Crystal record: InGa5Al4P6Sb4 (Cm)

InGa5Al4P6Sb4 was built from In3Al2P3Sb2 (R3m; itself made from InP by substitution) by replacing 83.3% of the In by Ga in an ordered pattern.

How was it computed?
The geometry is from r2SCAN (VASP, 450 eV cutoff) under symmetry constraints. Single-point runs followed with the hybrid HSE06 (VASP).

Computing times, on virtual CPUs of a shared Intel Xeon server
Method | k-points | One run
r2SCAN (VASP) | 5×3×5 | 3.7 min on 8 CPUs
HSE06 (VASP) | 3×2×3 | 9.6 min on 16 CPUs
One run is the wall time to compute the 20-atom cell from scratch, at fixed geometry with those k-points, plus any analysis of its bands, orbitals and charges, which differs between methods.

Spin-orbit coupling is left out of the properties listed below, though the crystal holds Sb. The formation energy's elemental references include orthorhombic P.

Where are the atoms?
The crystal is monoclinic (Cm). Its primitive cell in extended XYZ format, in Å:
20
Lattice="2.0466 -3.5448 0 6.1278 3.5379 -0.002 -2.0487 1.1804 16.7337" pbc="T T T"
Al 2.049 -1.18 13.356
Al 4.084 2.358 13.418
Al 4.093 2.363 3.428
Al 2.034 -1.189 3.407
P -0.098 -0.056 7.336
P 4.18 0.05 7.397
P 6.127 1.174 4.168
P 2.04 1.178 4.038
P 4.095 2.364 1.054
P 2.033 -1.189 1.044
Ga 0.002 0.001 0.33
Ga 4.083 -0.006 0.348
Ga -0.028 -0.016 9.688
Ga 4.112 0.011 9.739
Ga 6.119 1.17 6.565
In 2.038 1.177 6.59
Sb 6.141 1.182 14.423
Sb 2.032 1.173 14.427
Sb 2.04 -1.185 10.684
Sb 4.085 2.359 10.776

What does the calculation predict?
Property | Method and value
Band gap (eV) | r2SCAN gives 0.02, HSE06 gives 0.40
Formation energy (eV/atom) | r2SCAN gives −0.356
Volume per atom (Å³) | r2SCAN gives 24.23

The r2SCAN gap is so narrow that the bands may be crossed or inverted. SG4 in the program VASP disagrees on the formation energy, giving −0.173 eV/atom. PBEsol in the program VASP disagrees on the formation energy, giving −0.227 eV/atom.

What is known of its stability?
At 0 K, the machine-learned potential PET-OMat-S finds no imaginary vibration in a supercell of 40 atoms.